Relaxed structures: Ga5Al2Sb7

In Ga5Al2Sb7, one Sb atom in 14 (site 4 of 4) was replaced by Ge, As or Te. All runs used one cell of 28 atoms, in which the atoms and the lattice relaxed.

Ga5Al2Sb7 (I-4m2), relaxed in HISS:
{"group": "I-4m2", "cell": {"a": 4.321, "c": 42.767}, "sites": [["Al", "4e", 0, 0, 0.2861], ["Ga", "2a", 0, 0, 0], ["Ga", "4e", 0, 0, 0.1422], ["Ga", "4e", 0, 0, 0.4289], ["Sb", "2d", 0, 0.5, 0.75], ["Sb", "4f", 0, 0.5, 0.0355], ["Sb", "4f", 0, 0.5, 0.1778], ["Sb", "4f", 0, 0.5, 0.6066]]}

Ge substituting for Sb (site 4 of 4) in Ga5Al2Sb7 (I-4m2), 1 in 14, relaxed in r2SCAN:
28
Lattice="4.3276 4.328 0 4.334 -4.3344 0 -2.1638 -2.164 -21.322" pbc="T T T"
Ga -2.045 -2.164 -21.186
Ga 2.048 -2.167 -21.186
Ge 0.002 -2.166 -19.806
Sb 4.332 -2.169 -19.806
Ga 0 -0.12 -18.424
Ga 4.331 0.116 -18.424
Sb 2.169 -4.333 -16.871
Sb 2.165 -0.002 -16.871
Ga 2.183 -2.167 -15.337
Ga 6.482 -2.17 -15.337
Sb 0.002 -2.166 -13.803
Sb 4.332 -2.169 -13.777
Al 0.001 -0.008 -12.236
Al 4.33 0.004 -12.236
Sb 2.169 -4.333 -10.679
Sb 2.165 -0.002 -10.675
Al 2.169 -2.169 -9.122
Al 6.496 -2.168 -9.122
Sb 4.332 -2.169 -7.568
Sb 4.329 2.162 -7.571
Ga 0.007 -0.001 -6.031
Ga 4.324 -0.002 -6.031
Sb 2.165 -0.002 -4.482
Sb 6.496 -0.005 -4.507
Ga 2.167 -2.182 -2.952
Ga 6.498 -2.155 -2.952
Sb 4.332 -2.169 -1.418
Sb 4.329 2.162 -1.419

Ge substituting for Sb (site 4 of 4) in Ga5Al2Sb7 (I-4m2), 1 in 14, relaxed in PBEsol:
28
Lattice="4.315 4.3154 0 4.3227 -4.3231 0 -2.1575 -2.1577 -21.2193" pbc="T T T"
Ga -2.04 -2.158 -21.083
Ga 2.044 -2.161 -21.083
Ge 0.002 -2.16 -19.711
Sb 4.321 -2.163 -19.711
Ga 0 -0.117 -18.337
Ga 4.319 0.114 -18.337
Sb 2.163 -4.321 -16.795
Sb 2.159 -0.002 -16.794
Ga 2.177 -2.162 -15.267
Ga 6.464 -2.165 -15.267
Sb 0.002 -2.16 -13.744
Sb 4.321 -2.163 -13.715
Al 0.001 -0.009 -12.179
Al 4.317 0.005 -12.179
Sb 2.163 -4.321 -10.628
Sb 2.159 -0.002 -10.624
Al 2.164 -2.164 -9.077
Al 6.478 -2.163 -9.077
Sb 4.321 -2.163 -7.527
Sb 4.317 2.156 -7.531
Ga 0.008 -0.001 -5.999
Ga 4.311 -0.003 -5.999
Sb 2.159 -0.002 -4.456
Sb 6.478 -0.006 -4.483
Ga 2.162 -2.177 -2.936
Ga 6.48 -2.15 -2.936
Sb 4.321 -2.163 -1.408
Sb 4.317 2.156 -1.409

Ge substituting for Sb (site 4 of 4) in Ga5Al2Sb7 (I-4m2), 1 in 14, relaxed in HSE06:
28
Lattice="4.3316 4.3158 0 4.3319 -4.3161 0 -2.1658 -2.1579 -21.4407" pbc="T T T"
Ga -2.051 -2.158 -21.313
Ga 2.051 -2.158 -21.313
Ge 0 -2.158 -19.929
Sb 4.332 -2.158 -19.927
Ga 0 -0.115 -18.5
Ga 4.331 0.115 -18.5
Sb 2.166 -4.316 -16.949
Sb 2.166 0 -16.948
Ga 2.181 -2.158 -15.397
Ga 6.482 -2.158 -15.397
Sb 0 -2.158 -13.863
Sb 4.332 -2.158 -13.838
Al 0.001 -0.008 -12.29
Al 4.331 0.008 -12.29
Sb 2.166 -4.316 -10.737
Sb 2.166 0 -10.734
Al 2.168 -2.16 -9.176
Al 6.496 -2.156 -9.176
Sb 4.332 -2.158 -7.623
Sb 4.332 2.158 -7.627
Ga 0.007 -0.001 -6.075
Ga 4.325 0.001 -6.075
Sb 2.166 0 -4.524
Sb 6.498 0 -4.546
Ga 2.166 -2.172 -2.981
Ga 6.497 -2.145 -2.981
Sb 4.332 -2.158 -1.451
Sb 4.332 2.158 -1.452

As substituting for Sb (site 4 of 4) in Ga5Al2Sb7 (I-4m2), 1 in 14, relaxed in r2SCAN:
28
Lattice="4.3286 4.3286 0 4.3286 -4.3285 0 -2.1643 -2.1643 -21.3404" pbc="T T T"
Ga -2.069 -2.165 -21.25
Ga 2.069 -2.164 -21.25
As 0 -2.164 -19.822
Sb 4.329 -2.164 -19.822
Ga 0 -0.095 -18.395
Ga 4.328 0.095 -18.395
Sb 2.164 -4.329 -16.864
Sb 2.164 0 -16.862
Ga 2.195 -2.165 -15.332
Ga 6.462 -2.164 -15.332
Sb 0 -2.164 -13.822
Sb 4.329 -2.164 -13.767
Al 0.002 -0.015 -12.242
Al 4.326 0.015 -12.242
Sb 2.164 -4.329 -10.69
Sb 2.164 0 -10.681
Al 2.169 -2.169 -9.129
Al 6.488 -2.16 -9.129
Sb 4.329 -2.164 -7.573
Sb 4.329 2.164 -7.581
Ga 0.014 -0.002 -6.039
Ga 4.314 0.002 -6.039
Sb 2.164 0 -4.481
Sb 6.493 0 -4.534
Ga 2.165 -2.195 -2.974
Ga 6.492 -2.134 -2.974
Sb 4.329 -2.164 -1.442
Sb 4.329 2.164 -1.443

As substituting for Sb (site 4 of 4) in Ga5Al2Sb7 (I-4m2), 1 in 14, relaxed in PBEsol:
28
Lattice="4.3166 4.3165 0 4.3165 -4.3164 0 -2.1583 -2.1582 -21.2455" pbc="T T T"
Ga -2.063 -2.159 -21.155
Ga 2.063 -2.158 -21.155
As 0 -2.158 -19.735
Sb 4.317 -2.158 -19.735
Ga 0 -0.096 -18.315
Ga 4.316 0.096 -18.315
Sb 2.158 -4.316 -16.791
Sb 2.158 0 -16.789
Ga 2.192 -2.159 -15.267
Ga 6.441 -2.157 -15.267
Sb 0 -2.158 -13.769
Sb 4.317 -2.158 -13.704
Al 0.003 -0.018 -12.189
Al 4.313 0.018 -12.189
Sb 2.158 -4.316 -10.644
Sb 2.158 0 -10.632
Al 2.164 -2.164 -9.087
Al 6.469 -2.152 -9.087
Sb 4.317 -2.158 -7.534
Sb 4.317 2.158 -7.545
Ga 0.017 -0.003 -6.01
Ga 4.299 0.003 -6.01
Sb 2.158 0 -4.455
Sb 6.475 0 -4.516
Ga 2.159 -2.191 -2.96
Ga 6.474 -2.125 -2.96
Sb 4.317 -2.158 -1.434
Sb 4.317 2.158 -1.436

As substituting for Sb (site 4 of 4) in Ga5Al2Sb7 (I-4m2), 1 in 14, relaxed in HISS:
28
Lattice="4.2981 4.298 0 4.2982 -4.2981 0 -2.149 -2.149 -21.2666" pbc="T T T"
Ga -2.056 -2.149 -21.178
Ga 2.056 -2.149 -21.178
As 0 -2.149 -19.755
Sb 4.298 -2.149 -19.755
Ga 0 -0.093 -18.331
Ga 4.298 0.093 -18.331
Sb 2.149 -4.298 -16.807
Sb 2.149 0 -16.806
Ga 2.179 -2.15 -15.281
Ga 6.417 -2.148 -15.281
Sb 0 -2.149 -13.778
Sb 4.298 -2.149 -13.725
Al 0.002 -0.014 -12.202
Al 4.296 0.014 -12.202
Sb 2.149 -4.298 -10.652
Sb 2.149 0 -10.645
Al 2.153 -2.153 -9.096
Al 6.443 -2.145 -9.096
Sb 4.298 -2.149 -7.542
Sb 4.298 2.149 -7.549
Ga 0.014 -0.002 -6.015
Ga 4.285 0.002 -6.015
Sb 2.149 0 -4.465
Sb 6.447 0 -4.514
Ga 2.15 -2.178 -2.963
Ga 6.447 -2.12 -2.963
Sb 4.298 -2.149 -1.437
Sb 4.298 2.149 -1.438

As substituting for Sb (site 4 of 4) in Ga5Al2Sb7 (I-4m2), 1 in 14, relaxed in HSE06:
28
Lattice="4.3258 4.3258 0 4.3258 -4.3258 0 -2.1629 -2.1629 -21.3928" pbc="T T T"
Ga -2.07 -2.163 -21.304
Ga 2.07 -2.163 -21.304
As 0 -2.163 -19.869
Sb 4.326 -2.163 -19.869
Ga 0 -0.093 -18.434
Ga 4.326 0.093 -18.434
Sb 2.163 -4.326 -16.897
Sb 2.163 0 -16.896
Ga 2.193 -2.164 -15.36
Ga 6.459 -2.162 -15.36
Sb 0 -2.163 -13.845
Sb 4.326 -2.163 -13.792
Al 0.002 -0.014 -12.267
Al 4.324 0.014 -12.267
Sb 2.163 -4.326 -10.716
Sb 2.163 0 -10.708
Al 2.167 -2.167 -9.157
Al 6.484 -2.159 -9.157
Sb 4.326 -2.163 -7.601
Sb 4.326 2.163 -7.609
Ga 0.014 -0.002 -6.062
Ga 4.312 0.002 -6.062
Sb 6.489 0 -4.55
Sb 2.163 0 -4.499
Ga 2.164 -2.192 -2.987
Ga 6.488 -2.133 -2.987
Sb 4.326 -2.163 -1.449
Sb 4.326 2.163 -1.45

Te substituting for Sb (site 4 of 4) in Ga5Al2Sb7 (I-4m2), 1 in 14, relaxed in r2SCAN:
28
Lattice="4.3839 4.3827 0 4.3839 -4.3827 0 -2.192 -2.1914 -21.4464" pbc="T T T"
Te 0 -2.191 -19.922
Sb 4.384 -2.191 -19.922
Ga 4.384 -4.323 -18.347
Ga 4.384 -0.059 -18.347
Sb 2.192 -4.383 -16.849
Sb 2.192 0 -16.849
Ga 2.192 -2.191 -15.319
Ga 2.192 2.191 -15.319
Sb 0 -2.191 -13.797
Sb 4.384 -2.191 -13.801
Al 4.384 -4.382 -12.259
Al 4.384 -0.001 -12.259
Sb 2.192 -4.383 -10.72
Sb 2.192 0 -10.721
Al 2.191 -2.191 -9.176
Al 2.192 2.191 -9.176
Sb 4.384 -2.191 -7.64
Sb 4.384 2.191 -7.639
Ga 4.383 -4.383 -6.114
Ga 4.385 0 -6.114
Sb 2.192 0 -4.592
Sb 6.576 0 -4.589
Ga 2.192 -2.191 -3.076
Ga 2.192 2.191 -3.076
Sb 4.384 -2.191 -1.545
Sb 4.384 2.191 -1.545
Ga 4.443 0 -0.046
Ga 8.709 0 -0.046

Te substituting for Sb (site 4 of 4) in Ga5Al2Sb7 (I-4m2), 1 in 14, relaxed in PBEsol:
28
Lattice="4.3682 4.3662 0 4.368 -4.3661 0 -2.1841 -2.1831 -21.3818" pbc="T T T"
Te 0 -2.183 -19.862
Sb 4.368 -2.183 -19.862
Ga 4.368 -4.311 -18.289
Ga 4.368 -0.055 -18.289
Sb 2.184 -4.366 -16.795
Sb 2.184 0 -16.795
Ga 2.186 -2.183 -15.27
Ga 6.551 -2.183 -15.27
Sb 0 -2.183 -13.757
Sb 4.368 -2.183 -13.759
Al 0 0 -12.22
Al 4.368 0 -12.22
Sb 2.184 -4.366 -10.688
Sb 2.184 0 -10.688
Al 2.184 -2.183 -9.147
Al 2.184 2.183 -9.147
Sb 4.368 -2.183 -7.613
Sb 4.368 2.183 -7.613
Ga 0 0 -6.096
Ga 4.368 0 -6.096
Sb 2.184 0 -4.579
Sb 6.552 0 -4.579
Ga 2.184 -2.185 -3.07
Ga 6.552 -2.181 -3.07
Sb 4.368 -2.183 -1.545
Sb 4.368 2.183 -1.545
Ga 4.424 0 -0.05
Ga 8.681 0 -0.05
